Relaxed structures: Sr2AuBiO6

In Sr2AuBiO6, one Sr atom in 10 was replaced by Y, Lu or Pb. All runs used one cell of 50 atoms, in which the atoms and the lattice relaxed.

Sr2AuBiO6 (C2/m), relaxed in r2SCAN+rVV10:
{"group": "C2/m", "cell": {"a": 11.274, "b": 5.57, "c": 5.117, "beta": 111.81}, "sites": [["Au", "2d", 0, 0.5, 0.5], ["Bi", "2a", 0, 0, 0], ["O", "4i", 0.1851, 0, 0.2765], ["O", "8j", 0.0792, 0.2606, 0.801], ["Sr", "4i", 0.2377, 0.5, 0.2105]]}

Y substituting for Sr in Sr2AuBiO6 (C2/m), 1 in 10, relaxed in r2SCAN:
50
Lattice="-7.692 -2.755 4.7562 1.6675 -2.8253 9.4856 -5.7476 8.4444 -0.0029" pbc="T T T"
O -1.297 1.507 0.884
O -4.194 2.794 1.367
Au -6.681 5.645 2.336
O -3.689 0.034 3.429
Sr -10.035 5.66 3.736
O -6.309 7.021 3.725
O -6.389 -1.354 3.797
O -6.498 1.33 3.824
Sr -4.366 2.816 3.795
O -6.443 4.296 3.786
Bi -2.028 0.012 4.742
Bi -7.748 2.847 4.735
Bi -7.691 -2.74 4.807
O -3.316 -1.482 5.703
Sr -5.385 0.009 5.734
O -9.051 1.404 5.664
O -3.29 1.533 5.735
O -9.052 4.292 5.689
Sr -5.419 5.648 5.711
Sr -11.121 2.809 5.783
O -3.336 4.218 5.77
O -0.228 0.021 5.952
O -6.18 2.82 6.047
O -6.28 -2.677 6.344
Au -8.675 0.077 7.083
Au -8.778 5.634 7.129
Au -3.053 2.855 7.185
O -5.6 5.588 8.146
O -5.615 -0.296 8.168
O -11.303 2.719 8.178
Sr -0.634 0.004 8.405
O -2.721 -1.455 8.55
O -8.317 -1.277 8.493
O -8.416 1.41 8.533
Sr -6.368 2.945 8.475
Y -6.477 -2.595 8.6
O -2.771 1.44 8.553
O -8.459 4.305 8.572
Bi -4.043 -0.022 9.486
Bi -9.745 2.849 9.474
O -5.314 -4.035 10.259
O -5.39 -1.469 10.426
O -5.351 1.481 10.353
O -5.372 4.19 10.441
Sr -1.731 -2.76 10.512
Sr -7.451 0.119 10.495
O -8.207 2.832 10.815
Au -5.076 -2.813 11.841
O -7.636 0.043 12.896
O -10.455 1.409 13.446

Y substituting for Sr in Sr2AuBiO6 (C2/m), 1 in 10, relaxed in PBEsol:
50
Lattice="-7.697 -2.7869 4.7137 1.6642 -2.7845 9.4363 -5.6843 8.3571 -0.0017" pbc="T T T"
O -1.298 1.503 0.865
O -4.126 2.75 1.344
Au -6.646 5.551 2.336
O -3.638 0.068 3.375
Sr -4.364 2.663 3.748
Sr -9.967 5.558 3.656
O -6.277 6.912 3.735
O -6.348 -1.372 3.843
O -6.367 4.212 3.768
O -6.43 1.276 3.851
Bi -2.002 0.009 4.692
Bi -7.715 2.783 4.722
Bi -7.689 -2.785 4.767
O -3.315 -1.484 5.601
O -3.317 4.127 5.602
O -9.038 4.236 5.636
O -9.065 1.359 5.651
O -3.313 1.463 5.709
Sr -11.103 2.8 5.738
Sr -5.383 5.528 5.715
Sr -5.373 -0.054 5.762
O -0.236 0.011 5.913
O -6.137 2.794 6.052
O -6.26 -2.788 6.297
Au -8.67 0.009 7.033
Au -3.018 -2.779 7.053
Au -3.019 2.829 7.094
O -11.325 3.107 8.121
O -5.563 5.518 8.121
O -5.654 -0.337 8.151
O -8.276 -1.369 8.41
O -2.656 -1.417 8.439
Sr -0.627 0.066 8.366
O -8.407 1.341 8.47
O -2.751 1.483 8.517
Sr -6.357 2.882 8.46
O -8.392 4.288 8.514
Y -6.43 -2.803 8.551
Bi -4.025 -0.045 9.428
Bi -9.713 2.823 9.403
O -5.349 1.439 10.328
O -5.366 -4.081 10.351
Sr -1.7 -2.714 10.413
O -5.357 -1.548 10.36
Sr -7.392 0.019 10.388
O -5.328 4.124 10.387
O -8.118 2.788 10.712
Au -5.058 -2.823 11.838
O -7.599 -0.005 12.798
O -10.371 1.371 13.263

Y substituting for Sr in Sr2AuBiO6 (C2/m), 1 in 10, relaxed in r2SCAN+rVV10:
50
Lattice="-7.612 -2.7496 4.7135 1.6879 -2.8139 9.4649 -5.6955 8.4139 -0.0234" pbc="T T T"
O -1.288 1.5 0.884
O -4.134 2.79 1.34
Au -6.618 5.623 2.309
O -3.647 0.032 3.407
Sr -9.917 5.638 3.685
O -6.238 6.997 3.692
O -6.311 -1.35 3.762
O -6.417 1.325 3.788
Sr -4.3 2.804 3.762
O -6.368 4.279 3.753
Bi -1.992 0.01 4.717
Bi -7.665 2.832 4.697
Bi -7.608 -2.734 4.762
O -8.965 1.397 5.627
O -8.962 4.276 5.639
O -3.273 -1.474 5.675
Sr -5.332 0.011 5.703
O -3.244 1.526 5.702
Sr -11.024 2.804 5.724
O -3.295 4.204 5.732
Sr -5.369 5.626 5.682
O -0.209 0.019 5.936
O -6.093 2.806 6.007
O -6.184 -2.683 6.29
Au -8.58 0.068 7.036
Au -2.999 2.847 7.146
Au -8.675 5.612 7.075
O -5.553 -0.288 8.131
O -11.194 2.749 8.116
O -5.532 5.579 8.11
O -8.212 -1.288 8.434
Sr -0.588 0.005 8.387
Sr -6.265 2.916 8.431
Y -6.367 -2.607 8.542
O -2.662 -1.452 8.512
O -8.312 1.396 8.481
O -2.712 1.44 8.511
O -8.341 4.284 8.506
Bi -3.974 -0.021 9.447
Bi -9.628 2.84 9.409
O -5.237 -4.022 10.219
O -5.278 1.471 10.318
O -5.311 -1.467 10.379
Sr -7.367 0.1 10.439
O -5.291 4.172 10.394
Sr -1.689 -2.759 10.47
O -8.087 2.828 10.747
Au -4.986 -2.804 11.792
O -7.535 0.034 12.838
O -10.309 1.404 13.354

Lu substituting for Sr in Sr2AuBiO6 (C2/m), 1 in 10, relaxed in r2SCAN:
50
Lattice="-7.72 -2.8535 4.7673 1.5946 -2.7686 9.4706 -5.6047 8.3619 0.0416" pbc="T T T"
O -1.287 1.466 0.946
O -4.129 2.681 1.351
Au -6.587 5.515 2.443
O -3.569 0.074 3.389
Sr -9.922 5.564 3.719
O -6.419 1.305 3.781
Sr -4.327 2.674 3.769
O -6.251 6.907 3.835
O -6.438 -1.358 3.874
O -6.364 4.203 3.911
Bi -2.015 0.008 4.749
Bi -7.693 2.731 4.782
Bi -7.706 -2.844 4.851
O -3.33 -1.473 5.617
O -3.274 4.144 5.643
O -9.005 1.285 5.744
O -3.266 1.462 5.748
O -8.98 4.209 5.686
Sr -5.407 -0.008 5.787
Sr -11.051 2.766 5.796
Sr -5.389 5.486 5.866
O -0.334 -0.041 5.999
O -6.143 2.696 6.115
O -6.28 -2.805 6.416
Au -8.661 -0.08 7.148
Au -8.683 5.562 7.112
Au -3.001 2.843 7.154
O -5.616 0.169 8.18
O -11.335 3.112 8.182
O -5.575 5.565 8.261
O -8.269 -1.492 8.518
O -2.762 -1.42 8.465
Sr -0.669 0.032 8.466
Lu -6.528 -3.075 8.6
O -8.441 1.267 8.59
O -2.765 1.504 8.616
Sr -6.327 2.736 8.565
O -8.402 4.235 8.552
Bi -4.059 -0.019 9.468
Bi -9.711 2.783 9.489
O -5.396 -1.628 10.214
O -5.481 -4.164 10.417
Sr -1.765 -2.788 10.422
Sr -7.407 -0.075 10.477
O -5.345 1.363 10.548
O -5.248 4.07 10.462
O -8.118 2.827 10.809
Au -5.151 -2.828 11.83
O -7.633 -0.059 12.906
O -10.398 1.366 13.364

Lu substituting for Sr in Sr2AuBiO6 (C2/m), 1 in 10, relaxed in PBEsol:
50
Lattice="-7.7161 -2.8499 4.6815 1.6525 -2.7642 9.3958 -5.6185 8.3393 0.0066" pbc="T T T"
O -1.304 1.473 0.923
O -4.095 2.687 1.297
Au -6.593 5.5 2.387
O -3.568 0.098 3.344
Sr -9.933 5.552 3.623
O -6.393 1.284 3.711
Sr -4.322 2.651 3.697
O -6.408 -1.358 3.818
O -6.333 4.183 3.831
O -6.238 6.873 3.781
Bi -1.996 0.014 4.699
Bi -7.688 2.718 4.695
Bi -7.705 -2.846 4.764
O -3.344 -1.465 5.545
O -3.283 4.117 5.564
O -8.997 4.207 5.571
Sr -5.393 -0.003 5.712
O -9.026 1.282 5.657
O -3.288 1.465 5.688
Sr -11.047 2.767 5.68
Sr -5.368 5.45 5.779
O -0.276 -0.023 5.931
O -6.114 2.685 6.024
O -6.263 -2.839 6.315
Au -3.045 -2.79 6.98
Au -8.648 -0.083 7.037
Au -2.97 2.837 7.065
O -5.619 0.152 8.091
O -11.334 3.11 8.052
O -5.55 5.537 8.157
O -8.232 -1.488 8.389
O -2.682 -1.421 8.36
Sr -0.624 0.046 8.391
O -8.349 4.23 8.414
Lu -6.505 -3.085 8.502
O -8.385 1.247 8.475
O -2.696 1.515 8.512
Sr -6.305 2.72 8.459
Bi -9.68 2.774 9.35
Bi -4.01 -0.022 9.357
O -5.362 -1.648 10.105
O -5.474 -4.168 10.312
Sr -1.703 -2.777 10.314
Sr -7.344 -0.098 10.335
O -5.235 4.055 10.343
O -5.32 1.366 10.423
O -8.058 2.837 10.658
Au -5.103 -2.839 11.707
O -7.592 -0.081 12.748
O -10.318 1.353 13.164

Lu substituting for Sr in Sr2AuBiO6 (C2/m), 1 in 10, relaxed in r2SCAN+rVV10:
50
Lattice="-7.6349 -2.8402 4.7463 1.5971 -2.7589 9.4596 -5.5538 8.3387 0.0333" pbc="T T T"
O -1.282 1.467 0.956
O -4.077 2.678 1.335
Au -6.525 5.501 2.436
O -3.532 0.049 3.373
Sr -4.259 2.68 3.747
Sr -9.808 5.557 3.699
O -6.341 1.31 3.761
O -6.178 6.891 3.82
O -6.36 -1.343 3.853
O -6.289 4.196 3.903
Bi -1.984 0.005 4.731
Bi -7.617 -2.827 4.835
Bi -7.609 2.726 4.766
O -3.282 -1.467 5.609
O -3.234 4.142 5.621
O -8.916 1.289 5.727
O -3.215 1.457 5.715
O -8.892 4.198 5.663
Sr -5.352 -0.003 5.772
Sr -10.955 2.761 5.762
Sr -5.345 5.482 5.861
O -0.32 -0.038 5.989
O -6.064 2.689 6.101
O -6.174 -2.79 6.408
Au -8.572 -0.07 7.129
Au -2.954 2.838 7.129
Au -8.596 5.544 7.09
O -5.569 0.176 8.158
O -11.196 3.089 8.151
O -5.533 5.561 8.25
O -2.723 -1.414 8.443
O -8.173 -1.482 8.491
Sr -0.636 0.029 8.453
Sr -6.232 2.735 8.543
O -8.312 4.218 8.528
Lu -6.424 -3.046 8.574
O -8.347 1.277 8.568
O -2.726 1.5 8.588
Bi -4.009 -0.014 9.445
Bi -9.602 2.777 9.459
O -5.327 -1.617 10.181
O -5.394 -4.149 10.388
Sr -1.744 -2.774 10.4
O -5.189 4.06 10.448
Sr -7.34 -0.07 10.457
O -5.285 1.358 10.536
O -8.03 2.813 10.778
Au -5.066 -2.81 11.8
O -7.543 -0.06 12.879
O -10.273 1.371 13.316

Pb substituting for Sr in Sr2AuBiO6 (C2/m), 1 in 10, relaxed in r2SCAN:
50
Lattice="-7.6563 -2.7931 4.6924 1.7545 -2.7939 9.5533 -5.6896 8.3804 -0.0565" pbc="T T T"
O -1.287 1.455 0.929
O -4.139 2.786 1.281
Au -6.66 5.599 2.314
O -3.498 -0.007 3.41
Sr -4.273 2.819 3.728
Sr -9.958 5.578 3.658
O -6.334 6.959 3.738
O -6.361 -1.334 3.754
O -6.366 1.341 3.757
O -6.378 4.275 3.769
Bi -7.657 2.798 4.693
Bi -1.977 -0.001 4.765
O -8.942 1.336 5.637
O -8.957 4.245 5.629
O -3.26 -1.465 5.678
Sr -5.354 0.01 5.719
O -3.251 1.466 5.679
Sr -11.042 2.785 5.673
O -3.253 4.131 5.708
Sr -5.343 5.608 5.71
O -6.138 -2.784 6.025
O -6.11 2.793 6.022
O -0.448 0.003 6.108
Au -8.625 -0.007 7.063
Au -2.944 2.79 7.133
Au -8.652 5.581 7.069
O -11.17 2.69 8.112
O -5.504 5.597 8.148
O -5.474 0.102 8.162
Pb -6.291 -2.788 8.388
O -8.302 -1.364 8.489
Sr -0.556 0 8.544
O -8.333 1.316 8.517
Sr -6.239 2.771 8.472
O -8.339 4.238 8.5
O -2.653 -1.459 8.561
O -2.636 1.456 8.575
Bi -9.623 2.787 9.442
Bi -3.933 -0.001 9.499
Bi -3.95 5.589 9.467
O -5.22 4.129 10.417
O -5.217 -4.147 10.453
Sr -1.636 -2.8 10.514
O -5.226 -1.436 10.453
Sr -7.309 -0.015 10.467
O -5.221 1.459 10.454
O -8.07 2.792 10.772
Au -4.912 -2.79 11.87
O -7.449 -0.004 12.913
O -10.3 1.332 13.264

Pb substituting for Sr in Sr2AuBiO6 (C2/m), 1 in 10, relaxed in PBEsol:
50
Lattice="-7.654 -2.7846 4.6598 1.7589 -2.7846 9.4954 -5.6889 8.3534 -0.0587" pbc="T T T"
O -1.308 1.454 0.922
O -4.12 2.776 1.275
Au -6.661 5.58 2.296
O -3.518 -0.01 3.385
Sr -9.963 5.56 3.629
O -6.341 -1.326 3.73
O -6.344 1.333 3.732
Sr -4.278 2.81 3.703
O -6.356 4.263 3.742
O -6.32 6.928 3.714
Bi -1.976 -0.001 4.734
Bi -7.654 2.789 4.659
O -3.277 -1.464 5.642
O -8.957 1.327 5.592
O -3.267 1.464 5.642
Sr -11.03 2.777 5.635
O -8.971 4.235 5.589
Sr -5.344 0.007 5.683
O -3.267 4.114 5.67
Sr -5.332 5.59 5.672
O -6.117 -2.775 5.99
O -6.088 2.784 5.984
O -0.422 0.002 6.068
Au -8.624 -0.006 7.014
Au -8.651 5.563 7.023
Au -2.939 2.781 7.088
O -5.488 0.098 8.107
O -11.185 2.683 8.056
O -5.517 5.581 8.093
Pb -6.282 -2.778 8.349
O -8.289 -1.35 8.436
Sr -6.242 2.764 8.414
O -8.317 4.229 8.447
O -2.631 -1.458 8.509
Sr -0.559 -0.002 8.488
O -8.309 1.311 8.458
O -2.612 1.454 8.522
Bi -3.927 0.001 9.438
Bi -9.617 2.776 9.379
Bi -3.946 5.571 9.409
O -5.235 4.111 10.349
O -5.229 -4.128 10.384
O -5.238 -1.437 10.384
Sr -7.296 -0.013 10.398
O -5.233 1.458 10.383
Sr -1.623 -2.79 10.451
O -8.046 2.78 10.704
Au -4.904 -2.781 11.795
O -7.46 0 12.826
O -10.274 1.323 13.179

Pb substituting for Sr in Sr2AuBiO6 (C2/m), 1 in 10, relaxed in r2SCAN+rVV10:
50
Lattice="-7.5696 -2.785 4.6376 1.7869 -2.7855 9.527 -5.6424 8.3556 -0.0843" pbc="T T T"
O -1.28 1.45 0.924
O -4.092 2.778 1.251
Au -6.593 5.583 2.273
O -3.458 -0.006 3.385
Sr -9.84 5.561 3.596
O -6.281 -1.331 3.703
O -6.285 1.337 3.708
Sr -4.202 2.808 3.692
O -6.298 4.261 3.72
O -6.25 6.939 3.689
Bi -7.571 2.789 4.639
Bi -1.934 -0.001 4.736
O -3.211 -1.461 5.645
O -8.85 1.332 5.578
O -3.203 1.461 5.644
Sr -10.94 2.778 5.598
O -8.864 4.232 5.569
Sr -5.296 0.007 5.671
O -3.208 4.119 5.675
Sr -5.291 5.589 5.664
O -6.046 -2.776 5.963
O -6.021 2.785 5.965
O -0.402 0.003 6.077
Au -8.518 -0.007 6.996
Au -8.546 5.564 7.002
Au -2.885 2.781 7.092
O -11.047 2.686 8.032
O -5.397 0.1 8.11
O -5.427 5.58 8.099
Pb -6.169 -2.78 8.329
O -8.179 -1.36 8.413
O -8.215 1.313 8.441
Sr -6.129 2.765 8.41
O -8.22 4.226 8.425
O -2.58 -1.453 8.513
Sr -0.492 0.001 8.509
O -2.564 1.451 8.526
Bi -3.855 -0.001 9.445
Bi -9.498 2.78 9.361
Bi -3.87 5.572 9.413
O -5.136 -4.134 10.393
O -5.144 -1.431 10.393
Sr -7.217 -0.013 10.394
O -5.136 1.454 10.395
O -5.133 4.117 10.358
Sr -1.587 -2.791 10.469
O -7.944 2.783 10.688
Au -4.815 -2.781 11.802
O -7.333 -0.004 12.836
O -10.14 1.328 13.159

Pb substituting for Sr in Sr2AuBiO6 (C2/m), 1 in 10, relaxed in HSE06:
50
Lattice="-7.7244 -2.7804 4.7638 1.6607 -2.7813 9.5199 -5.7039 8.3432 0.0023" pbc="T T T"
O -1.278 1.448 0.934
O -4.181 2.775 1.334
Au -6.705 5.574 2.377
O -3.523 -0.009 3.426
O -6.442 -1.329 3.825
O -6.444 1.338 3.824
Sr -4.35 2.811 3.766
O -6.457 4.256 3.83
Sr -10.052 5.554 3.756
O -6.421 6.929 3.801
Bi -2.037 -0.001 4.78
Bi -7.724 2.788 4.764
O -3.306 -1.457 5.701
O -8.997 1.332 5.713
O -3.295 1.459 5.701
O -3.293 4.111 5.727
O -9.013 4.227 5.706
Sr -5.399 0.013 5.765
Sr -11.097 2.772 5.776
Sr -5.38 5.584 5.751
O -6.245 -2.777 6.096
O -0.535 0.003 6.112
O -6.211 2.785 6.091
Au -8.723 -0.006 7.138
Au -8.749 5.556 7.147
Au -3.026 2.778 7.153
O -5.549 0.098 8.194
O -11.258 2.677 8.201
O -5.576 5.574 8.173
Pb -6.438 -2.774 8.444
Sr -0.676 0 8.537
Sr -6.372 2.757 8.524
O -2.774 -1.452 8.579
O -8.444 -1.358 8.562
O -8.466 1.311 8.59
O -2.756 1.449 8.592
O -8.474 4.218 8.576
Bi -4.039 -0.001 9.526
Bi -9.743 2.774 9.528
Bi -4.06 5.563 9.494
O -5.32 4.112 10.448
O -5.303 -4.133 10.493
Sr -1.721 -2.787 10.511
O -5.312 -1.426 10.493
Sr -7.401 -0.015 10.522
O -5.314 1.453 10.485
O -8.22 2.775 10.851
Au -5.041 -2.778 11.908
O -7.576 -0.001 12.953
O -10.489 1.329 13.352
